Relaxed structures: Ga4AlAs5

One point defect at a time was put into Ga4AlAs5: Ga-on-Al antisite; Al-on-Ga antisite (site 3 of 4); Ga vacancy (site 4 of 4). The perfect cell has 40 atoms. Its lattice was held, and the atoms relaxed.

A neutral Ga-on-Al antisite in Ga4AlAs5 (R3m), 40-atom cell, relaxed in r2SCAN (VASP):
{"group": "R3m", "cell": {"a": 8.019, "c": 49.084}, "sites": [["Al", "9b", 0.0004, 0.5002, 0.9001], ["As", "3a", 0, 0, 0.05], ["As", "3a", 0, 0, 0.25], ["As", "3a", 0, 0, 0.45], ["As", "3a", 0, 0, 0.65], ["As", "3a", 0, 0, 0.85], ["As", "9b", 0.0001, 0.5, 0.65], ["As", "9b", 0.0001, 0.5, 0.45], ["As", "9b", 0.0004, 0.5002, 0.2499], ["As", "9b", 0.1667, 0.3334, 0.1834], ["As", "9b", 0.1667, 0.3334, 0.3833], ["Ga", "3a", 0, 0, 0.1], ["Ga", "3a", 0, 0, 0.3001], ["Ga", "3a", 0, 0, 0.4999], ["Ga", "3a", 0, 0, 0.7], ["Ga", "3a", 0, 0, 0.9], ["Ga", "9b", 0, 0.5, 0.7], ["Ga", "9b", 0.1667, 0.3334, 0.4333], ["Ga", "9b", 0.1667, 0.3335, 0.8333], ["Ga", "9b", 0.1668, 0.3336, 0.6333]]}

A neutral Ga-on-Al antisite in Ga4AlAs5 (R3m), 40-atom cell, relaxed in PBEsol (GPAW):
{"group": "R3m", "cell": {"a": 8.048, "c": 49.237}, "sites": [["Al", "9b", 0.0004, 0.5002, 0.4001], ["As", "3a", 0, 0, 0.15], ["As", "3a", 0, 0, 0.35], ["As", "3a", 0, 0, 0.55], ["As", "3a", 0, 0, 0.7498], ["As", "3a", 0, 0, 0.95], ["As", "9b", 0, 0.5, 0.15], ["As", "9b", 0, 0.5, 0.95], ["As", "9b", 0.0008, 0.5004, 0.7499], ["As", "9b", 0.1667, 0.3334, 0.6834], ["As", "9b", 0.1667, 0.3334, 0.8833], ["Ga", "3a", 0, 0, 0.2], ["Ga", "3a", 0, 0, 0.4], ["Ga", "3a", 0, 0, 0.6], ["Ga", "3a", 0, 0, 0.8], ["Ga", "3a", 0, 0, 0], ["Ga", "9b", "1/6", 0.3333, 0.9334], ["Ga", "9b", 0.1667, 0.3333, 0.5334], ["Ga", "9b", 0.1668, 0.3335, 0.1333], ["Ga", "9b", 0.1668, 0.3335, 0.3333]]}

A neutral Al-on-Ga antisite (site 3 of 4) in Ga4AlAs5 (R3m), 40-atom cell, relaxed in r2SCAN (VASP):
{"group": "R3m", "cell": {"a": 8.019, "c": 49.084}, "sites": [["Al", "3a", 0, 0, 0.2], ["Al", "3a", 0, 0, 0.4001], ["Al", "9b", 0.0001, 0.5, 0.4001], ["As", "3a", 0, 0, 0.1501], ["As", "3a", 0, 0, 0.35], ["As", "3a", 0, 0, 0.55], ["As", "3a", 0, 0, 0.7499], ["As", "3a", 0, 0, 0.95], ["As", "9b", 0, 0.5, 0.9499], ["As", "9b", 0, 0.5, 0.15], ["As", "9b", 0.0001, 0.5, 0.3501], ["As", "9b", 0.1667, 0.3334, 0.0832], ["As", "9b", 0.1668, 0.3337, 0.8833], ["Ga", "3a", 0, 0, 0.6], ["Ga", "3a", 0, 0, 0.8], ["Ga", "3a", 0, 0, 0.9999], ["Ga", "9b", 0.0001, 0.5, 0.8], ["Ga", "9b", 0.0003, 0.5002, 0.6], ["Ga", "9b", 0.1667, 0.3333, 0.3332], ["Ga", "9b", 0.1668, 0.3336, 0.5334]]}

A neutral Al-on-Ga antisite (site 3 of 4) in Ga4AlAs5 (R3m), 40-atom cell, relaxed in PBEsol (GPAW):
{"group": "R3m", "cell": {"a": 8.048, "c": 49.237}, "sites": [["Al", "3a", 0, 0, 0.2], ["Al", "3a", 0, 0, 0.4001], ["Al", "9b", 0, 0.5, 0.4001], ["As", "3a", 0, 0, 0.1501], ["As", "3a", 0, 0, 0.3501], ["As", "3a", 0, 0, 0.55], ["As", "3a", 0, 0, 0.7498], ["As", "3a", 0, 0, 0.95], ["As", "9b", 0, 0.5, 0.15], ["As", "9b", 0, 0.5, 0.3501], ["As", "9b", 0, 0.5, 0.95], ["As", "9b", 0.1667, 0.3334, 0.0832], ["As", "9b", 0.167, 0.334, 0.8833], ["Ga", "3a", 0, 0, 0], ["Ga", "3a", 0, 0, 0.6], ["Ga", "3a", 0, 0, 0.8], ["Ga", "9b", 0, 0.5, 0], ["Ga", "9b", 0.0001, 0.5001, 0.8], ["Ga", "9b", 0.0002, 0.5001, 0.6], ["Ga", "9b", 0.1668, 0.3336, 0.5334]]}

A neutral Ga vacancy (site 4 of 4) in Ga4AlAs5 (R3m), 40-atom cell, relaxed in r2SCAN (VASP):
{"group": "R3m", "cell": {"a": 8.019, "c": 49.084}, "sites": [["Al", "3a", 0, 0, 0.4006], ["Al", "9b", 0.0064, 0.5032, 0.4014], ["As", "3a", 0, 0, 0.1496], ["As", "3a", 0, 0, 0.3502], ["As", "3a", 0, 0, 0.5491], ["As", "3a", 0, 0, 0.753], ["As", "3a", 0, 0, 0.9503], ["As", "9b", 0.0006, 0.5003, 0.7501], ["As", "9b", 0.0009, 0.5004, 0.5497], ["As", "9b", 0.0016, 0.5008, 0.3507], ["As", "9b", 0.1669, 0.3339, 0.2832], ["As", "9b", 0.1747, 0.3495, 0.482], ["Ga", "3a", 0, 0, 0.0007], ["Ga", "3a", 0, 0, 0.1995], ["Ga", "3a", 0, 0, 0.5993], ["Ga", "9b", 0.0005, 0.5003, 0.5998], ["Ga", "9b", 0.1669, 0.3338, 0.3335], ["Ga", "9b", 0.1675, 0.3349, 0.5318], ["Ga", "9b", 0.1688, 0.3375, 0.1337]]}

A neutral Ga vacancy (site 4 of 4) in Ga4AlAs5 (R3m), 40-atom cell, relaxed in PBEsol (GPAW):
{"group": "R3m", "cell": {"a": 8.048, "c": 49.237}, "sites": [["Al", "3a", 0, 0, 0.4007], ["Al", "9b", 0.0112, 0.5056, 0.4019], ["As", "3a", 0, 0, 0.1493], ["As", "3a", 0, 0, 0.3502], ["As", "3a", 0, 0, 0.5482], ["As", "3a", 0, 0, 0.7561], ["As", "3a", 0, 0, 0.9508], ["As", "9b", 0.0012, 0.5006, 0.7501], ["As", "9b", 0.0014, 0.5007, 0.5496], ["As", "9b", 0.0026, 0.5013, 0.3512], ["As", "9b", 0.1673, 0.3346, 0.2831], ["As", "9b", 0.1806, 0.3612, 0.4812], ["Ga", "3a", 0, 0, 0.0014], ["Ga", "3a", 0, 0, 0.1993], ["Ga", "3a", 0, 0, 0.5986], ["Ga", "9b", 0.0012, 0.5006, 0.5997], ["Ga", "9b", 0.1671, 0.3342, 0.3335], ["Ga", "9b", 0.168, 0.336, 0.531], ["Ga", "9b", 0.1701, 0.3401, 0.1339]]}
